Relaxed structures: Y5Ag

In Y5Ag, one Y atom in 20 (site 1 of 3) was replaced by Sc, Zr or Ta. All runs used one cell of 24 atoms, in which the atoms and the lattice relaxed.

Sc substituting for Y (site 1 of 3) in Y5Ag (P4/mmm), 1 in 20, relaxed in r2SCAN:
{"group": "I4/mmm", "cell": {"a": 7.138, "c": 28.235}, "sites": [["Ag", "8f", 0.25, 0.25, 0.25], ["Sc", "2a", 0, 0, 0], ["Y", "2b", 0, 0, 0.5], ["Y", "4c", 0, 0.5, 0], ["Y", "4e", 0, 0, 0.1847], ["Y", "4e", 0, 0, 0.3156], ["Y", "8g", 0, 0.5, 0.1842], ["Y", "16m", 0.2479, 0.2479, 0.0889]]}

Sc substituting for Y (site 1 of 3) in Y5Ag (P4/mmm), 1 in 20, relaxed in PBEsol:
{"group": "I4/mmm", "cell": {"a": 7.016, "c": 27.378}, "sites": [["Ag", "8f", 0.25, 0.25, 0.25], ["Sc", "2a", 0, 0, 0], ["Y", "2b", 0, 0, 0.5], ["Y", "4c", 0, 0.5, 0], ["Y", "4e", 0, 0, 0.1825], ["Y", "4e", 0, 0, 0.3179], ["Y", "8g", 0, 0.5, 0.182], ["Y", "16m", 0.248, 0.248, 0.0888]]}

Sc substituting for Y (site 1 of 3) in Y5Ag (P4/mmm), 1 in 20, relaxed in r2SCAN+SOC:
{"group": "I4/mmm", "cell": {"a": 7.137, "c": 28.239}, "sites": [["Ag", "8f", 0.25, 0.25, 0.25], ["Sc", "2a", 0, 0, 0], ["Y", "2b", 0, 0, 0.5], ["Y", "4c", 0, 0.5, 0], ["Y", "4e", 0, 0, 0.1848], ["Y", "4e", 0, 0, 0.3156], ["Y", "8g", 0, 0.5, 0.1842], ["Y", "16m", 0.2479, 0.2479, 0.0889]]}

Sc substituting for Y (site 1 of 3) in Y5Ag (P4/mmm), 1 in 20, relaxed in HSE06:
{"group": "I4/mmm", "cell": {"a": 7.167, "c": 28.561}, "sites": [["Ag", "8f", 0.25, 0.25, 0.25], ["Sc", "2a", 0, 0, 0], ["Y", "2b", 0, 0, 0.5], ["Y", "4c", 0, 0.5, 0], ["Y", "4e", 0, 0, 0.185], ["Y", "4e", 0, 0, 0.3145], ["Y", "8g", 0, 0.5, 0.185], ["Y", "16m", 0.2484, 0.2484, 0.0882]]}

Zr substituting for Y (site 1 of 3) in Y5Ag (P4/mmm), 1 in 20, relaxed in r2SCAN:
{"group": "I4/mmm", "cell": {"a": 7.131, "c": 28.105}, "sites": [["Ag", "8f", 0.25, 0.25, 0.25], ["Y", "2b", 0, 0, 0.5], ["Y", "4c", 0, 0.5, 0], ["Y", "4e", 0, 0, 0.1857], ["Y", "4e", 0, 0, 0.317], ["Y", "8g", 0, 0.5, 0.1841], ["Y", "16m", 0.244, 0.244, 0.0873], ["Zr", "2a", 0, 0, 0]]}

Zr substituting for Y (site 1 of 3) in Y5Ag (P4/mmm), 1 in 20, relaxed in PBEsol:
{"group": "I4/mmm", "cell": {"a": 7.012, "c": 27.292}, "sites": [["Ag", "8f", 0.25, 0.25, 0.25], ["Y", "2b", 0, 0, 0.5], ["Y", "4c", 0, 0.5, 0], ["Y", "4e", 0, 0, 0.1834], ["Y", "4e", 0, 0, 0.3188], ["Y", "8g", 0, 0.5, 0.182], ["Y", "16m", 0.2442, 0.2442, 0.0875], ["Zr", "2a", 0, 0, 0]]}

Zr substituting for Y (site 1 of 3) in Y5Ag (P4/mmm), 1 in 20, relaxed in r2SCAN+SOC:
{"group": "I4/mmm", "cell": {"a": 7.13, "c": 28.108}, "sites": [["Ag", "8f", 0.25, 0.25, 0.25], ["Y", "2b", 0, 0, 0.5], ["Y", "4c", 0, 0.5, 0], ["Y", "4e", 0, 0, 0.1858], ["Y", "4e", 0, 0, 0.317], ["Y", "8g", 0, 0.5, 0.1842], ["Y", "16m", 0.244, 0.244, 0.0873], ["Zr", "2a", 0, 0, 0]]}

Zr substituting for Y (site 1 of 3) in Y5Ag (P4/mmm), 1 in 20, relaxed in HSE06:
{"group": "I4/mmm", "cell": {"a": 7.163, "c": 28.348}, "sites": [["Ag", "8f", 0.25, 0.25, 0.25], ["Y", "2b", 0, 0, 0.5], ["Y", "4c", 0, 0.5, 0], ["Y", "4e", 0, 0, 0.1858], ["Y", "4e", 0, 0, 0.3161], ["Y", "8g", 0, 0.5, 0.1847], ["Y", "16m", 0.2441, 0.2441, 0.0863], ["Zr", "2a", 0, 0, 0]]}

Ta substituting for Y (site 1 of 3) in Y5Ag (P4/mmm), 1 in 20, relaxed in r2SCAN:
{"group": "I4/mmm", "cell": {"a": 7.117, "c": 27.773}, "sites": [["Ag", "8f", 0.25, 0.25, 0.25], ["Ta", "2a", 0, 0, 0], ["Y", "2b", 0, 0, 0.5], ["Y", "4c", 0, 0.5, 0], ["Y", "4e", 0, 0, 0.1857], ["Y", "4e", 0, 0, 0.3179], ["Y", "8g", 0, 0.5, 0.183], ["Y", "16m", 0.2392, 0.2392, 0.0847]]}

Ta substituting for Y (site 1 of 3) in Y5Ag (P4/mmm), 1 in 20, relaxed in PBEsol:
{"group": "I4/mmm", "cell": {"a": 6.99, "c": 27.099}, "sites": [["Ag", "8f", 0.25, 0.25, 0.25], ["Ta", "2a", 0, 0, 0], ["Y", "2b", 0, 0, 0.5], ["Y", "4c", 0, 0.5, 0], ["Y", "4e", 0, 0, 0.1835], ["Y", "4e", 0, 0, 0.3195], ["Y", "8g", 0, 0.5, 0.1812], ["Y", "16m", 0.2396, 0.2396, 0.0851]]}

Ta substituting for Y (site 1 of 3) in Y5Ag (P4/mmm), 1 in 20, relaxed in r2SCAN+SOC:
{"group": "I4/mmm", "cell": {"a": 7.116, "c": 27.781}, "sites": [["Ag", "8f", 0.25, 0.25, 0.25], ["Ta", "2a", 0, 0, 0], ["Y", "2b", 0, 0, 0.5], ["Y", "4c", 0, 0.5, 0], ["Y", "4e", 0, 0, 0.1857], ["Y", "4e", 0, 0, 0.3178], ["Y", "8g", 0, 0.5, 0.1831], ["Y", "16m", 0.2392, 0.2392, 0.0848]]}

Ta substituting for Y (site 1 of 3) in Y5Ag (P4/mmm), 1 in 20, relaxed in HSE06:
{"group": "I4/mmm", "cell": {"a": 7.152, "c": 28.01}, "sites": [["Ag", "8f", 0.25, 0.25, 0.25], ["Ta", "2a", 0, 0, 0], ["Y", "2b", 0, 0, 0.5], ["Y", "4c", 0, 0.5, 0], ["Y", "4e", 0, 0, 0.1857], ["Y", "4e", 0, 0, 0.3167], ["Y", "8g", 0, 0.5, 0.1837], ["Y", "16m", 0.2394, 0.2394, 0.0838]]}
